Relaxed structures: YSc2Cu

Films of YSc2Cu with (110) faces were cut to different thicknesses. Each has the bulk's composition, and bare surfaces. Indices refer to the conventional cell of the ordered crystal (Cmcm). The in-plane lattice was held at the bulk's, and all atoms relaxed.

YSc2Cu (Cmcm), relaxed in r2SCAN+rVV10:
{"group": "Cmcm", "cell": {"a": 4.642, "b": 11.012, "c": 7.176}, "sites": [["Cu", "4c", 0, 0.2065, 0.25], ["Sc", "8f", 0, 0.3446, 0.5386], ["Y", "4c", 0, 0.0532, 0.75]]}

The (110) surface of YSc2Cu (Cmcm), 4.2 Å film, relaxed in r2SCAN:
8
Lattice="7.2122 0 0 0 5.9957 0 0 0 15.9415" pbc="T T F"
Sc 3.674 5.072 6.428
Sc 7.144 5.072 6.428
Y 5.409 2.48 7.693
Cu 1.803 3.88 7.772
Y 1.803 1.186 8.248
Cu 5.409 5.78 8.17
Sc 0.068 4.589 9.514
Sc 3.538 4.589 9.514

The (110) surface of YSc2Cu (Cmcm), 4.2 Å film, relaxed in PBEsol:
8
Lattice="7.113 0 0 0 5.893 0 0 0 15.9415" pbc="T T F"
Sc 3.632 5.183 6.483
Sc 7.037 5.183 6.483
Y 5.335 2.457 7.523
Cu 1.778 3.769 7.628
Cu 5.335 5.726 8.314
Y 1.778 1.145 8.418
Sc 0.076 4.312 9.458
Sc 3.481 4.312 9.458

The (110) surface of YSc2Cu (Cmcm), 4.2 Å film, relaxed in r2SCAN+rVV10:
8
Lattice="7.179 0 0 0 5.9739 0 0 0 15.9415" pbc="T T F"
Sc 3.652 5.088 6.428
Sc 7.116 5.088 6.428
Y 5.384 2.469 7.659
Cu 1.795 3.862 7.758
Cu 5.384 5.764 8.184
Y 1.795 1.183 8.283
Sc 0.063 4.538 9.514
Sc 3.527 4.538 9.514

The (110) surface of YSc2Cu (Cmcm), 8.5 Å film, relaxed in r2SCAN:
16
Lattice="7.2122 0 0 0 5.9957 0 0 0 20.1823" pbc="T T F"
Sc 3.843 5.139 6.482
Sc 6.975 5.139 6.482
Cu 1.803 3.855 7.411
Y 5.409 2.335 7.602
Y 1.803 1.184 8.164
Cu 5.409 5.728 8.662
Sc 0.227 4.282 9.492
Sc 3.38 4.282 9.492
Sc 3.833 1.215 10.69
Sc 6.986 1.215 10.69
Cu 1.803 5.765 11.52
Y 5.409 4.314 12.019
Y 1.803 3.162 12.58
Cu 5.409 1.643 12.772
Sc 0.237 0.359 13.701
Sc 3.369 0.359 13.701

The (110) surface of YSc2Cu (Cmcm), 8.5 Å film, relaxed in PBEsol:
16
Lattice="7.113 0 0 0 5.893 0 0 0 20.1823" pbc="T T F"
Sc 3.789 5.089 6.534
Sc 6.88 5.089 6.534
Cu 1.778 3.777 7.432
Y 5.335 2.301 7.623
Y 1.778 1.129 8.203
Cu 5.335 5.632 8.701
Sc 0.223 4.19 9.512
Sc 3.334 4.19 9.512
Sc 3.779 1.213 10.67
Sc 6.89 1.213 10.67
Cu 1.778 5.664 11.481
Y 5.335 4.275 11.979
Y 1.778 3.103 12.559
Cu 5.335 1.626 12.75
Sc 0.233 0.315 13.648
Sc 3.324 0.315 13.648

The (110) surface of YSc2Cu (Cmcm), 8.5 Å film, relaxed in r2SCAN+rVV10:
16
Lattice="7.179 0 0 0 5.9739 0 0 0 20.1823" pbc="T T F"
Sc 3.822 5.13 6.481
Sc 6.947 5.13 6.481
Cu 1.795 3.84 7.415
Y 5.384 2.328 7.603
Y 1.795 1.179 8.17
Cu 5.384 5.712 8.667
Sc 0.224 4.265 9.494
Sc 3.365 4.265 9.494
Sc 3.814 1.212 10.688
Sc 6.955 1.212 10.688
Cu 1.795 5.739 11.515
Y 5.384 4.298 12.012
Y 1.795 3.149 12.58
Cu 5.384 1.637 12.767
Sc 0.232 0.348 13.701
Sc 3.357 0.348 13.701

The (110) surface of YSc2Cu (Cmcm), 12.7 Å film, relaxed in r2SCAN:
24
Lattice="7.2122 0 0 0 5.9957 0 0 0 24.423" pbc="T T F"
Sc 3.829 5.144 6.436
Sc 6.99 5.144 6.436
Cu 1.803 3.846 7.39
Y 5.409 2.359 7.607
Y 1.803 1.182 8.198
Cu 5.409 5.77 8.58
Sc 0.207 4.327 9.441
Sc 3.399 4.327 9.441
Sc 3.905 1.212 10.729
Sc 6.913 1.212 10.729
Cu 1.803 5.815 11.278
Y 5.409 4.179 12.018
Y 1.803 3.151 12.405
Cu 5.409 1.515 13.145
Sc 0.299 0.122 13.694
Sc 3.307 0.122 13.694
Sc 3.813 3.003 14.982
Sc 7.005 3.003 14.982
Cu 1.803 1.56 15.843
Y 5.409 0.152 16.225
Y 1.803 4.971 16.816
Cu 5.409 3.484 17.033
Sc 0.222 2.186 17.987
Sc 3.384 2.186 17.987

The (110) surface of YSc2Cu (Cmcm), 12.7 Å film, relaxed in PBEsol:
24
Lattice="7.113 0 0 0 5.893 0 0 0 24.423" pbc="T T F"
Sc 3.772 5.087 6.523
Sc 6.897 5.087 6.523
Cu 1.778 3.748 7.438
Y 5.335 2.308 7.637
Y 1.778 1.108 8.265
Cu 5.335 5.658 8.655
Sc 0.198 4.207 9.49
Sc 3.358 4.207 9.49
Sc 3.856 1.197 10.733
Sc 6.813 1.197 10.733
Cu 1.778 5.709 11.294
Y 5.335 4.116 12.023
Y 1.778 3.089 12.4
Cu 5.335 1.495 13.129
Sc 0.3 0.114 13.69
Sc 3.257 0.114 13.69
Sc 3.755 2.998 14.933
Sc 6.915 2.998 14.933
Cu 1.778 1.547 15.768
Y 5.335 0.203 16.158
Y 1.778 4.897 16.786
Cu 5.335 3.456 16.985
Sc 0.216 2.117 17.9
Sc 3.341 2.117 17.9

The (110) surface of YSc2Cu (Cmcm), 12.7 Å film, relaxed in r2SCAN+rVV10:
24
Lattice="7.179 0 0 0 5.9739 0 0 0 24.423" pbc="T T F"
Sc 3.807 5.133 6.443
Sc 6.962 5.133 6.443
Cu 1.795 3.828 7.401
Y 5.384 2.35 7.608
Y 1.795 1.175 8.211
Cu 5.384 5.751 8.592
Sc 0.203 4.305 9.45
Sc 3.386 4.305 9.45
Sc 3.888 1.208 10.73
Sc 6.881 1.208 10.73
Cu 1.795 5.788 11.284
Y 5.384 4.167 12.02
Y 1.795 3.136 12.403
Cu 5.384 1.515 13.139
Sc 0.298 0.122 13.693
Sc 3.291 0.122 13.693
Sc 3.793 2.998 14.973
Sc 6.976 2.998 14.973
Cu 1.795 1.553 15.831
Y 5.384 0.155 16.212
Y 1.795 4.954 16.815
Cu 5.384 3.476 17.022
Sc 0.217 2.17 17.98
Sc 3.372 2.17 17.98
